Relaxed structures: Ga3Al5N4P4

In Ga3Al5N4P4, one Ga atom in 6 (next to 3 N and 1 P) was replaced by Ge or Hg. All runs used one cell of 32 atoms, in which the atoms and the lattice relaxed.

Ga3Al5N4P4 (Pm), relaxed in r2SCAN (our DFT code):
{"group": "Pm", "cell": {"a": 6.154, "b": 3.484, "c": 11.357, "beta": 90.08}, "sites": [["Al", "1a", 0.4568, 0, 0.972], ["Al", "1a", 0.826, 0, 0.2499], ["Al", "1b", 0.0373, 0.5, 0.5201], ["Al", "1b", 0.0458, 0.5, 0.9807], ["Al", "1b", 0.3339, 0.5, 0.7458], ["Ga", "1a", 0.4662, 0, 0.5235], ["Ga", "1a", 0.8559, 0, 0.7238], ["Ga", "1b", 0.3355, 0.5, 0.2889], ["N", "1a", 0.4712, 0, 0.6961], ["N", "1b", 0.0289, 0.5, 0.6853], ["N", "1b", 0.3257, 0.5, 0.4632], ["N", "1b", 0.3322, 0.5, 0.9181], ["P", "1a", 0.4817, 0, 0.1854], ["P", "1a", 0.8237, 0, 0.4548], ["P", "1a", 0.8275, 0, 0.924], ["P", "1b", 0.0184, 0.5, 0.1847]]}

Ga3Al5N4P4 (Pm), relaxed in PBEsol (our DFT code):
{"group": "Pm", "cell": {"a": 6.138, "b": 3.472, "c": 11.369, "beta": 90.16}, "sites": [["Al", "1a", 0.4556, 0, 0.9711], ["Al", "1a", 0.8238, 0, 0.2486], ["Al", "1b", 0.0366, 0.5, 0.5207], ["Al", "1b", 0.0473, 0.5, 0.9803], ["Al", "1b", 0.3346, 0.5, 0.7454], ["Ga", "1a", 0.4673, 0, 0.524], ["Ga", "1a", 0.8518, 0, 0.7239], ["Ga", "1b", 0.3358, 0.5, 0.2913], ["N", "1a", 0.476, 0, 0.6965], ["N", "1b", 0.028, 0.5, 0.6861], ["N", "1b", 0.3269, 0.5, 0.4644], ["N", "1b", 0.3337, 0.5, 0.9173], ["P", "1a", 0.4781, 0, 0.1844], ["P", "1a", 0.823, 0, 0.4533], ["P", "1a", 0.8268, 0, 0.9249], ["P", "1b", 0.0213, 0.5, 0.1842]]}

Ga3Al5N4P4 (Pm), relaxed in GAM (VASP):
{"group": "Pm", "cell": {"a": 6.203, "b": 3.519, "c": 11.445, "beta": 90.08}, "sites": [["Al", "1a", 0.4613, 0, 0.0259], ["Al", "1a", 0.8276, 0, 0.7491], ["Al", "1b", 0.0358, 0.5, 0.4809], ["Al", "1b", 0.0425, 0.5, 0.0184], ["Al", "1b", 0.3322, 0.5, 0.2527], ["Ga", "1a", 0.4691, 0, 0.4771], ["Ga", "1a", 0.8559, 0, 0.2736], ["Ga", "1b", 0.3333, 0.5, 0.717], ["N", "1a", 0.4686, 0, 0.3024], ["N", "1b", 0.0312, 0.5, 0.3158], ["N", "1b", 0.3224, 0.5, 0.5393], ["N", "1b", 0.3303, 0.5, 0.0801], ["P", "1a", 0.487, 0, 0.8154], ["P", "1a", 0.8275, 0, 0.5457], ["P", "1a", 0.8293, 0, 0.074], ["P", "1b", 0.0128, 0.5, 0.8161]]}

Ga3Al5N4P4 (Pm), relaxed in r2SCAN+SOC (our DFT code):
{"group": "Pm", "cell": {"a": 6.155, "b": 3.484, "c": 11.356, "beta": 90.08}, "sites": [["Al", "1a", 0.4568, 0, 0.972], ["Al", "1a", 0.826, 0, 0.25], ["Al", "1b", 0.0374, 0.5, 0.5201], ["Al", "1b", 0.0458, 0.5, 0.9807], ["Al", "1b", 0.3339, 0.5, 0.7458], ["Ga", "1a", 0.4662, 0, 0.5235], ["Ga", "1a", 0.8563, 0, 0.7238], ["Ga", "1b", 0.3355, 0.5, 0.2889], ["N", "1a", 0.4709, 0, 0.6961], ["N", "1b", 0.029, 0.5, 0.6853], ["N", "1b", 0.3257, 0.5, 0.4632], ["N", "1b", 0.3321, 0.5, 0.9182], ["P", "1a", 0.4818, 0, 0.1854], ["P", "1a", 0.8236, 0, 0.4549], ["P", "1a", 0.8275, 0, 0.9239], ["P", "1b", 0.0184, 0.5, 0.1847]]}

Ga3Al5N4P4 (Pm), relaxed in HSE06 (our DFT code):
{"group": "Pm", "cell": {"a": 6.14, "b": 3.48, "c": 11.36, "beta": 90.13}, "sites": [["Al", "1a", 0.4563, 0, 0.9716], ["Al", "1a", 0.8257, 0, 0.2487], ["Al", "1b", 0.0373, 0.5, 0.5203], ["Al", "1b", 0.0466, 0.5, 0.9808], ["Al", "1b", 0.3335, 0.5, 0.7457], ["Ga", "1a", 0.4665, 0, 0.5239], ["Ga", "1a", 0.8535, 0, 0.7239], ["Ga", "1b", 0.336, 0.5, 0.2903], ["N", "1a", 0.4738, 0, 0.6963], ["N", "1b", 0.0269, 0.5, 0.6854], ["N", "1b", 0.3264, 0.5, 0.4642], ["N", "1b", 0.3324, 0.5, 0.9177], ["P", "1a", 0.4804, 0, 0.1851], ["P", "1a", 0.8244, 0, 0.4537], ["P", "1a", 0.8277, 0, 0.9245], ["P", "1b", 0.0194, 0.5, 0.1845]]}

Ga3Al5N4P4 (Pm), relaxed in optB88-vdW (CP2K):
{"group": "Pm", "cell": {"a": 6.185, "b": 3.517, "c": 11.489, "beta": 90.02}, "sites": [["Al", "1a", 0.4579, 0, 0.973], ["Al", "1a", 0.8263, 0, 0.2495], ["Al", "1b", 0.0357, 0.5, 0.5201], ["Al", "1b", 0.0455, 0.5, 0.9812], ["Al", "1b", 0.3338, 0.5, 0.7465], ["Ga", "1a", 0.4675, 0, 0.523], ["Ga", "1a", 0.8528, 0, 0.7254], ["Ga", "1b", 0.3342, 0.5, 0.2878], ["N", "1a", 0.4723, 0, 0.6972], ["N", "1b", 0.0306, 0.5, 0.6844], ["N", "1b", 0.3235, 0.5, 0.463], ["N", "1b", 0.3321, 0.5, 0.9185], ["P", "1a", 0.4831, 0, 0.1844], ["P", "1a", 0.8268, 0, 0.4529], ["P", "1a", 0.8291, 0, 0.9258], ["P", "1b", 0.0156, 0.5, 0.1838]]}

Ge substituting for Ga (next to 3 N and 1 P) in Ga3Al5N4P4 (Pm), 1 in 6, relaxed in r2SCAN (our DFT code):
32
Lattice="0 -6.9479 0 6.3429 -3.474 0.0141 0.0253 3.474 11.2486" pbc="T T T"
Al 6.042 -8.685 0.226
Al 6.042 -5.21 0.226
Al 3.438 -6.948 0.379
Al 3.447 -3.474 0.379
N 4.257 -8.687 0.912
P 1.081 -6.948 0.867
N 4.257 -5.209 0.912
P 1.091 -3.474 0.876
Al 4.275 -5.18 2.872
Al 4.275 -1.768 2.872
Ga 0.497 -3.474 3.065
Ge 0.872 0 3.196
N 3.7 -6.948 3.418
N 3.612 -3.474 3.411
N 6.096 -8.705 3.559
N 6.096 -5.19 3.559
Ga 3.459 -6.948 5.337
Ga 3.434 -3.474 5.315
Al 6.095 -5.199 5.448
Al 6.095 -1.749 5.448
N 4.303 -5.204 6.073
P 1.155 -3.474 6.053
N 4.303 -1.744 6.073
P 1.183 0 6.08
Ga 4.217 -5.206 8.036
Ga 4.217 -1.742 8.036
Al 1.119 -3.474 8.391
Al 1.128 0 8.415
P 6.221 -5.212 9.151
P 3.243 -3.474 9.192
P 6.221 -1.736 9.151
P 3.258 0 9.196

Ge substituting for Ga (next to 3 N and 1 P) in Ga3Al5N4P4 (Pm), 1 in 6, relaxed in PBEsol (our DFT code):
32
Lattice="0 -6.9022 0 6.3418 -3.4511 0.0092 0.0166 3.4511 11.2633" pbc="T T T"
Al 6.035 -8.634 0.226
Al 6.035 -5.17 0.226
Al 3.44 -6.902 0.397
Al 3.454 -3.451 0.393
N 4.254 -8.63 0.918
P 1.092 -6.902 0.858
N 4.254 -5.174 0.918
P 1.101 -3.451 0.851
Al 4.278 -5.15 2.877
Al 4.278 -1.752 2.877
Ga 0.528 -3.451 3.054
Ge 0.934 0 3.218
N 3.669 -6.902 3.411
N 3.576 -3.451 3.404
N 6.097 -8.637 3.553
N 6.097 -5.168 3.553
Ga 3.447 -6.902 5.33
Ga 3.416 -3.451 5.312
Al 6.086 -5.167 5.442
Al 6.086 -1.736 5.442
N 4.286 -5.168 6.065
P 1.156 -3.451 6.086
N 4.286 -1.734 6.065
P 1.188 0 6.1
Ga 4.2 -5.171 8.016
Ga 4.2 -1.732 8.016
Al 1.122 -3.451 8.418
Al 1.131 0 8.428
P 6.182 -5.176 9.164
P 3.248 -3.451 9.221
P 6.182 -1.726 9.164
P 3.26 0 9.221

Ge substituting for Ga (next to 3 N and 1 P) in Ga3Al5N4P4 (Pm), 1 in 6, relaxed in r2SCAN+SOC (our DFT code):
32
Lattice="0 -6.95 0 6.3421 -3.475 0.0138 0.0247 3.475 11.2456" pbc="T T T"
Al 6.041 -8.688 0.226
Al 6.041 -5.212 0.226
Al 3.438 -6.95 0.378
Al 3.447 -3.475 0.377
N 4.257 -8.689 0.911
P 1.081 -6.95 0.868
N 4.257 -5.211 0.911
P 1.09 -3.475 0.876
Al 4.274 -5.182 2.871
Al 4.274 -1.769 2.871
Ga 0.499 -3.475 3.066
Ge 0.866 0 3.195
N 3.7 -6.95 3.418
N 3.611 -3.475 3.41
N 6.095 -8.709 3.557
N 6.095 -5.191 3.557
Ga 3.459 -6.95 5.336
Ga 3.434 -3.475 5.314
Al 6.094 -5.2 5.447
Al 6.094 -1.75 5.447
P 1.154 -3.475 6.049
N 4.302 -5.206 6.072
N 4.302 -1.744 6.072
P 1.183 0 6.078
Ga 4.216 -5.208 8.035
Ga 4.216 -1.742 8.035
Al 1.117 -3.475 8.388
Al 1.127 0 8.413
P 6.221 -5.214 9.148
P 6.221 -1.736 9.148
P 3.242 -3.475 9.189
P 3.257 0 9.193

Ge substituting for Ga (next to 3 N and 1 P) in Ga3Al5N4P4 (Pm), 1 in 6, relaxed in optB88-vdW (CP2K):
32
Lattice="0 -7.0022 0 6.3494 -3.5011 0.013 0.0231 3.5011 11.4237" pbc="T T T"
Al 6.052 -8.756 0.227
Al 6.052 -5.248 0.227
Al 3.432 -7.002 0.364
Al 3.446 -3.501 0.365
N 4.26 -8.755 0.927
P 1.077 -7.002 0.857
N 4.26 -5.249 0.927
P 1.088 -3.501 0.851
Al 4.275 -5.229 2.91
Al 4.275 -1.773 2.91
Ga 0.599 -3.501 3.096
Ge 0.965 0 3.237
N 3.633 -7.002 3.458
N 3.562 -3.501 3.451
N 6.093 -8.734 3.62
N 6.093 -5.271 3.62
Ga 3.424 -7.002 5.426
Ga 3.409 -3.501 5.404
Al 6.104 -5.252 5.514
Al 6.104 -1.75 5.514
N 4.311 -5.25 6.162
P 1.133 -3.501 6.204
N 4.311 -1.752 6.162
P 1.138 0 6.217
Ga 4.239 -5.253 8.155
Ga 4.239 -1.749 8.155
Al 1.129 -3.501 8.543
Al 1.123 0 8.552
P 6.242 -5.255 9.316
P 3.258 -3.501 9.343
P 6.242 -1.747 9.316
P 3.255 0 9.347

Hg substituting for Ga (next to 3 N and 1 P) in Ga3Al5N4P4 (Pm), 1 in 6, relaxed in r2SCAN (our DFT code):
32
Lattice="0 -6.8788 0 6.3605 -3.4394 0.0086 0.015 3.4394 11.4198" pbc="T T T"
Al 6.055 -8.593 0.219
Al 6.055 -5.165 0.219
Al 3.474 -6.879 0.35
Al 3.47 -3.439 0.408
P 1.136 -6.879 0.664
N 4.283 -8.595 0.943
N 4.283 -5.163 0.943
P 1.117 -3.439 0.889
Al 4.275 -5.148 2.947
Al 4.275 -1.731 2.947
Ga 0.501 -3.439 3.079
Hg 1.121 0 3.088
N 3.519 -6.879 3.495
N 3.597 -3.439 3.489
N 6.04 -8.47 3.662
N 6.04 -5.287 3.662
Ga 3.439 -6.879 5.424
Ga 3.429 -3.439 5.392
Al 6.08 -5.179 5.488
Al 6.08 -1.7 5.488
N 4.305 -5.165 6.169
N 4.305 -1.714 6.169
P 1.159 0 6.216
P 1.189 -3.439 6.251
Ga 4.242 -5.16 8.118
Ga 4.242 -1.718 8.118
Al 1.132 0 8.546
Al 1.137 -3.439 8.58
P 6.202 -5.151 9.301
P 3.282 -3.439 9.325
P 6.202 -1.728 9.301
P 3.26 0 9.352

Hg substituting for Ga (next to 3 N and 1 P) in Ga3Al5N4P4 (Pm), 1 in 6, relaxed in PBEsol (our DFT code):
32
Lattice="0 -6.8684 0 6.3143 -3.4342 0.0049 0.0083 3.4342 11.4269" pbc="T T T"
Al 6.013 -8.576 0.22
Al 6.013 -5.161 0.22
Al 3.461 -6.868 0.364
Al 3.456 -3.434 0.412
P 1.136 -6.868 0.635
P 1.12 -3.434 0.878
N 4.25 -8.582 0.954
N 4.25 -5.155 0.954
Al 4.239 -5.146 2.946
Al 4.239 -1.722 2.946
Ga 0.569 -3.434 3.091
Hg 1.087 0 3.063
N 3.47 -6.868 3.485
N 3.522 -3.434 3.479
N 6.017 -8.461 3.655
N 6.017 -5.275 3.655
Ga 3.401 -6.868 5.413
Ga 3.388 -3.434 5.391
Al 6.042 -5.169 5.489
Al 6.042 -1.699 5.489
N 4.257 -5.155 6.154
N 4.257 -1.714 6.154
P 1.155 0 6.234
P 1.177 -3.434 6.282
Ga 4.183 -5.15 8.095
Ga 4.183 -1.719 8.095
Al 1.118 -3.434 8.617
Al 1.124 0 8.562
P 6.127 -5.137 9.311
P 3.273 -3.434 9.344
P 6.127 -1.732 9.311
P 3.257 0 9.366

Hg substituting for Ga (next to 3 N and 1 P) in Ga3Al5N4P4 (Pm), 1 in 6, relaxed in GAM (VASP):
32
Lattice="0 -6.9938 0 6.3888 -3.4969 0.0126 0.0221 3.4969 11.4784" pbc="T T T"
Al 6.112 -8.736 0.219
Al 6.112 -5.251 0.219
Al 3.463 -6.994 0.323
Al 3.457 -3.497 0.367
P 1.122 -6.994 0.67
N 4.306 -8.744 0.92
N 4.306 -5.244 0.92
P 1.101 -3.497 0.87
Al 4.299 -5.223 2.944
Al 4.299 -1.77 2.944
Ga 0.513 -3.497 3.077
Hg 1.124 0 3.109
N 3.551 -6.994 3.496
N 3.622 -3.497 3.502
N 6.053 -8.595 3.691
N 6.053 -5.392 3.691
Ga 3.433 -3.497 5.445
Ga 3.439 -6.994 5.469
Al 6.12 -5.274 5.528
Al 6.12 -1.72 5.528
N 4.347 -5.256 6.239
N 4.347 -1.738 6.239
P 1.124 0 6.239
P 1.165 -3.497 6.278
Ga 4.282 -5.249 8.241
Ga 4.282 -1.745 8.241
Al 1.143 -3.497 8.6
Al 1.13 0 8.576
P 6.294 -5.241 9.361
P 3.279 -3.497 9.377
P 6.294 -1.753 9.361
P 3.254 0 9.394

Hg substituting for Ga (next to 3 N and 1 P) in Ga3Al5N4P4 (Pm), 1 in 6, relaxed in r2SCAN+SOC (our DFT code):
32
Lattice="0 -6.8768 0 6.3579 -3.4384 0.0086 0.0151 3.4384 11.4208" pbc="T T T"
Al 6.053 -8.591 0.219
Al 6.053 -5.163 0.219
Al 3.472 -6.877 0.349
Al 3.468 -3.438 0.407
P 1.136 -6.877 0.671
N 4.282 -8.592 0.943
N 4.282 -5.161 0.943
P 1.117 -3.438 0.889
Al 4.272 -5.146 2.947
Al 4.272 -1.73 2.947
Ga 0.504 -3.438 3.079
Hg 1.116 0 3.086
N 3.514 -6.877 3.496
N 3.593 -3.438 3.49
N 6.039 -8.469 3.662
N 6.039 -5.285 3.662
Ga 3.436 -6.877 5.425
Ga 3.428 -3.438 5.392
Al 6.078 -5.176 5.487
Al 6.078 -1.701 5.487
N 4.304 -5.164 6.17
N 4.304 -1.713 6.17
P 1.159 0 6.218
P 1.189 -3.438 6.251
Ga 4.241 -5.159 8.119
Ga 4.241 -1.718 8.119
Al 1.131 0 8.548
Al 1.136 -3.438 8.579
P 6.2 -5.15 9.303
P 3.28 -3.438 9.326
P 6.2 -1.727 9.303
P 3.259 0 9.352

Hg substituting for Ga (next to 3 N and 1 P) in Ga3Al5N4P4 (Pm), 1 in 6, relaxed in HSE06 (our DFT code):
32
Lattice="0 -6.862 0 6.3567 -3.431 0.0055 0.0093 3.431 11.4199" pbc="T T T"
Al 6.052 -8.573 0.216
Al 6.052 -5.152 0.216
Al 3.478 -6.862 0.361
Al 3.474 -3.431 0.421
P 1.14 -6.862 0.649
N 4.287 -8.574 0.946
N 4.287 -5.15 0.946
P 1.119 -3.431 0.882
Al 4.276 -5.136 2.948
Al 4.276 -1.726 2.948
Ga 0.497 -3.431 3.076
Hg 1.104 0 3.076
N 3.506 -6.862 3.487
N 3.588 -3.431 3.483
N 6.047 -8.457 3.66
N 6.047 -5.267 3.66
Ga 3.433 -6.862 5.411
Ga 3.424 -3.431 5.382
Al 6.072 -5.165 5.485
Al 6.072 -1.697 5.485
N 4.296 -5.152 6.157
N 4.296 -1.71 6.157
P 1.157 0 6.229
P 1.184 -3.431 6.264
Ga 4.23 -5.147 8.1
Ga 4.23 -1.715 8.1
Al 1.132 -3.431 8.595
Al 1.132 0 8.556
P 6.181 -5.136 9.299
P 3.277 -3.431 9.332
P 6.181 -1.726 9.299
P 3.259 0 9.359

Hg substituting for Ga (next to 3 N and 1 P) in Ga3Al5N4P4 (Pm), 1 in 6, relaxed in optB88-vdW (CP2K):
32
Lattice="0 -6.9583 0 6.3599 -3.4791 0.0079 0.0136 3.4791 11.5572" pbc="T T T"
Al 6.068 -8.691 0.222
Al 6.068 -5.225 0.222
Al 3.469 -6.958 0.342
Al 3.462 -3.479 0.398
P 1.127 -6.958 0.653
P 1.107 -3.479 0.882
N 4.283 -8.695 0.952
N 4.283 -5.221 0.952
Al 4.273 -5.211 2.97
Al 4.273 -1.748 2.97
Ga 0.588 -3.479 3.128
Hg 1.12 0 3.125
N 3.521 -6.958 3.523
N 3.551 -3.479 3.511
N 6.043 -8.564 3.713
N 6.043 -5.352 3.713
Ga 3.412 -6.958 5.487
Ga 3.406 -3.479 5.46
Al 6.085 -5.24 5.551
Al 6.085 -1.719 5.551
N 4.306 -5.224 6.237
N 4.306 -1.735 6.237
P 1.127 0 6.314
P 1.157 -3.479 6.35
Ga 4.247 -5.223 8.218
Ga 4.247 -1.736 8.218
Al 1.131 -3.479 8.69
Al 1.124 0 8.652
P 6.221 -5.21 9.428
P 3.281 -3.479 9.445
P 6.221 -1.748 9.428
P 3.256 0 9.472
